Relaxed structures: BaMgAl2Si

In BaMgAl2Si, every Mg atom was replaced by Ag or Cd. Each began in the structure of BaMgAl2Si, and the atoms and the lattice relaxed within its symmetry.

BaAgAl2Si (Imm2), relaxed in PBEsol:
{"group": "Imm2", "cell": {"a": 4.313, "b": 4.511, "c": 11.078}, "sites": [["Ag", "2b", 0, 0.5, 0.7443], ["Al", "2a", 0, 0, 0.3814], ["Al", "2b", 0, 0.5, 0.2459], ["Ba", "2a", 0, 0, 0.9999], ["Si", "2a", 0, 0, 0.6147]]}

BaCdAl2Si (Imm2), relaxed in PBEsol:
{"group": "Imm2", "cell": {"a": 4.569, "b": 4.598, "c": 10.837}, "sites": [["Al", "2a", 0, 0, 0.3807], ["Al", "2b", 0, 0.5, 0.2441], ["Ba", "2a", 0, 0, 0.0003], ["Cd", "2b", 0, 0.5, 0.7483], ["Si", "2a", 0, 0, 0.6127]]}

BaAgAl2Si (Imm2), held on the lattice of BaMgAl2Si, relaxed in r2SCAN:
{"group": "Imm2", "cell": {"a": 4.597, "b": 4.63, "c": 11.13}, "sites": [["Ag", "2b", 0, 0.5, 0.7466], ["Al", "2a", 0, 0, 0.3793], ["Al", "2b", 0, 0.5, 0.2457], ["Ba", "2a", 0, 0, 0.9994], ["Si", "2a", 0, 0, 0.6152]]}

BaAgAl2Si (Imm2), held on the lattice of BaMgAl2Si, relaxed in PBEsol:
{"group": "Imm2", "cell": {"a": 4.524, "b": 4.585, "c": 11.081}, "sites": [["Ag", "2b", 0, 0.5, 0.7453], ["Al", "2a", 0, 0, 0.3801], ["Al", "2b", 0, 0.5, 0.2455], ["Ba", "2a", 0, 0, 0.9994], ["Si", "2a", 0, 0, 0.616]]}
